Relaxed structures: ZnO

The amount of N in ZnO was varied, by putting it in place of one O atom in cells of 32, 16 and 8 atoms. In each cell the atoms and the lattice relaxed.

N substituting for O in ZnO (Fm-3m), 6.25% N, relaxed in r2SCAN (VASP):
{"group": "Im-3m", "cell": {"a": 8.552}, "sites": [["N", "2a", 0, 0, 0], ["O", "6b", 0, 0, 0.5], ["O", "24h", 0, 0.2521, 0.2521], ["Zn", "8c", 0.25, 0.25, 0.25], ["Zn", "12d", 0, 0.25, 0.5], ["Zn", "12e", 0, 0, 0.2451]]}

N substituting for O in ZnO (Fm-3m), 6.25% N, relaxed in PBEsol (VASP):
{"group": "Im-3m", "cell": {"a": 8.545}, "sites": [["N", "2a", 0, 0, 0], ["O", "6b", 0, 0, 0.5], ["O", "24h", 0, 0.2521, 0.2521], ["Zn", "8c", 0.25, 0.25, 0.25], ["Zn", "12d", 0, 0.25, 0.5], ["Zn", "12e", 0, 0, 0.2447]]}

N substituting for O in ZnO (Fm-3m), 6.25% N, relaxed in optB88-vdW (SIESTA):
{"group": "Im-3m", "cell": {"a": 8.597}, "sites": [["N", "2a", 0, 0, 0], ["O", "6b", 0, 0, 0.5], ["O", "24h", 0, 0.2521, 0.2521], ["Zn", "8c", 0.25, 0.25, 0.25], ["Zn", "12d", 0, 0.25, 0.5], ["Zn", "12e", 0, 0, 0.2454]]}

N substituting for O in ZnO (Fm-3m), 12.5% N, relaxed in r2SCAN (VASP):
{"group": "Fm-3m", "cell": {"a": 8.553}, "sites": [["N", "4b", 0, 0, 0.5], ["O", "4a", 0, 0, 0], ["O", "24d", 0, 0.25, 0.25], ["Zn", "8c", 0.25, 0.25, 0.25], ["Zn", "24e", 0, 0, 0.2542]]}

N substituting for O in ZnO (Fm-3m), 12.5% N, relaxed in PBEsol (VASP):
{"group": "Fm-3m", "cell": {"a": 8.543}, "sites": [["N", "4b", 0, 0, 0.5], ["O", "4a", 0, 0, 0], ["O", "24d", 0, 0.25, 0.25], ["Zn", "8c", 0.25, 0.25, 0.25], ["Zn", "24e", 0, 0, 0.2543]]}

N substituting for O in ZnO (Fm-3m), 12.5% N, relaxed in optB88-vdW (SIESTA):
{"group": "Fm-3m", "cell": {"a": 8.602}, "sites": [["N", "4b", 0, 0, 0.5], ["O", "4a", 0, 0, 0], ["O", "24d", 0, 0.25, 0.25], ["Zn", "8c", 0.25, 0.25, 0.25], ["Zn", "24e", 0, 0, 0.254]]}

N substituting for O in ZnO (Fm-3m), 25% N, spin-polarized, relaxed in r2SCAN (VASP):
{"group": "Pm-3m", "cell": {"a": 4.273}, "sites": [["N", "1a", 0, 0, 0], ["O", "3c", 0, 0.5, 0.5], ["Zn", "1b", 0.5, 0.5, 0.5], ["Zn", "3d", 0, 0, 0.5]]}

N substituting for O in ZnO (Fm-3m), 25% N, spin-polarized, relaxed in PBEsol (VASP):
{"group": "Pm-3m", "cell": {"a": 4.266}, "sites": [["N", "1a", 0, 0, 0], ["O", "3c", 0, 0.5, 0.5], ["Zn", "1b", 0.5, 0.5, 0.5], ["Zn", "3d", 0, 0, 0.5]]}

N substituting for O in ZnO (Fm-3m), 25% N, spin-polarized, relaxed in PBEsol+U (Quantum ESPRESSO):
{"group": "Pm-3m", "cell": {"a": 4.27}, "sites": [["N", "1a", 0, 0, 0], ["O", "3c", 0, 0.5, 0.5], ["Zn", "1b", 0.5, 0.5, 0.5], ["Zn", "3d", 0, 0, 0.5]]}

N substituting for O in ZnO (Fm-3m), 25% N, spin-polarized, relaxed in optB88-vdW (SIESTA):
{"group": "Pm-3m", "cell": {"a": 4.301}, "sites": [["N", "1a", 0, 0, 0], ["O", "3c", 0, 0.5, 0.5], ["Zn", "1b", 0.5, 0.5, 0.5], ["Zn", "3d", 0, 0, 0.5]]}
